Relaxed structures: Cd2Be2S3Te

Films of Cd2Be2S3Te with (11-20) faces were cut to different thicknesses. Each has the bulk's composition, and bare surfaces. Indices refer to the conventional cell of the ordered crystal (P3m1). The in-plane lattice was held at the bulk's, and all atoms relaxed.

The (11-20) surface of Cd2Be2S3Te (P3m1), 3.9 Å film, relaxed in PBE (GPAW):
16
Lattice="13.3358 0 0 0 6.7597 0 0 0 14.9527" pbc="T T F"
Te 1.014 3.223 5.743
S 4.754 0.943 6.323
S 10.565 1.019 6.907
Cd 3.505 2.994 6.95
Be 6.61 0.984 7.135
S 7.605 5.992 7.17
Cd 13.021 1.315 7.273
Be 9.604 6.063 7.432
Be 9.604 2.683 7.521
Cd 13.021 4.695 7.68
S 7.605 2.612 7.783
Be 6.61 4.364 7.818
S 10.565 4.399 8.046
Cd 3.505 6.373 8.003
S 4.754 4.323 8.629
Te 1.014 6.603 9.21

The (11-20) surface of Cd2Be2S3Te (P3m1), 5.9 Å film, relaxed in PBE (GPAW):
24
Lattice="13.3358 0 0 0 6.7597 0 0 0 16.9054" pbc="T T F"
Te 0.892 3.66 5.847
S 4.886 0.96 6.244
S 10.299 1.077 6.649
Cd 12.763 1.445 6.602
Cd 3.501 3 6.636
S 7.603 5.705 6.748
Be 6.743 0.823 7.041
Be 9.585 5.968 7.164
Cd 3.981 0.025 8.453
Te 1.098 0.165 8.453
Be 9.624 1.903 8.453
S 7.523 2.202 8.453
S 4.742 4.372 8.453
Cd 13.163 4.431 8.453
Be 6.875 4.644 8.453
S 10.483 4.582 8.453
Be 9.585 5.968 9.742
Be 6.743 0.823 9.864
S 7.603 5.705 10.157
S 10.299 1.077 10.257
Cd 12.763 1.445 10.304
Cd 3.501 3 10.269
S 4.886 0.96 10.661
Te 0.892 3.66 11.058

The (11-20) surface of Cd2Be2S3Te (P3m1), 7.8 Å film, relaxed in PBE (GPAW):
32
Lattice="13.3358 0 0 0 6.7597 0 0 0 18.8581" pbc="T T F"
Te 0.909 3.542 5.577
S 4.944 1.025 6.21
Cd 12.746 1.465 6.621
Cd 3.466 2.996 6.628
S 10.297 1.077 6.818
S 7.595 5.764 6.947
Be 6.73 0.884 7.173
Be 9.551 5.992 7.383
Cd 13.044 4.424 8.036
Cd 3.852 6.739 8.235
Te 1.001 0.1 8.426
S 4.724 4.375 8.41
Be 9.688 2.138 8.516
S 7.527 2.266 8.529
S 10.438 4.479 8.511
Be 6.843 4.557 8.501
S 10.438 1.1 10.347
Be 9.688 5.517 10.342
S 7.527 5.646 10.329
S 4.724 0.995 10.448
Be 6.843 1.177 10.357
Te 1.001 3.48 10.432
Cd 3.852 3.36 10.624
Cd 13.044 1.044 10.822
Be 9.551 2.612 11.475
Be 6.73 4.264 11.685
S 7.595 2.385 11.912
S 10.297 4.457 12.04
Cd 12.746 4.845 12.237
Cd 3.466 6.376 12.23
S 4.944 4.404 12.648
Te 0.909 0.162 13.281

The (11-20) surface of Cd2Be2S3Te (P3m1), 9.8 Å film, relaxed in PBE (GPAW):
40
Lattice="13.3358 0 0 0 6.7597 0 0 0 20.8107" pbc="T T F"
Te 0.886 3.588 5.508
S 5.012 1.059 6.208
Cd 12.684 1.518 6.481
Cd 3.445 2.981 6.545
S 10.271 1.095 6.904
S 7.6 5.779 7.043
Be 6.749 0.905 7.255
Be 9.548 6.003 7.486
Cd 13.023 4.431 8.015
Te 1.041 0.1 8.142
Cd 3.896 6.738 8.209
S 4.725 4.371 8.328
Be 9.67 2.139 8.632
Be 6.847 4.549 8.595
S 10.435 4.475 8.611
S 7.529 2.286 8.651
S 4.754 1.016 10.405
Cd 12.935 0.983 10.405
S 10.355 1.071 10.405
Be 6.838 1.205 10.405
Cd 3.696 3.347 10.405
Te 0.867 3.484 10.405
S 7.516 5.545 10.405
Be 9.704 5.499 10.405
Be 9.67 2.139 12.179
S 7.529 2.286 12.16
Be 6.847 4.549 12.216
S 10.435 4.475 12.2
S 4.725 4.371 12.482
Cd 3.896 6.738 12.601
Te 1.041 0.1 12.669
Cd 13.023 4.431 12.796
Be 9.548 6.003 13.325
Be 6.749 0.905 13.555
S 7.6 5.779 13.767
S 10.271 1.095 13.907
Cd 12.684 1.518 14.329
Cd 3.445 2.981 14.265
S 5.012 1.059 14.603
Te 0.886 3.588 15.303
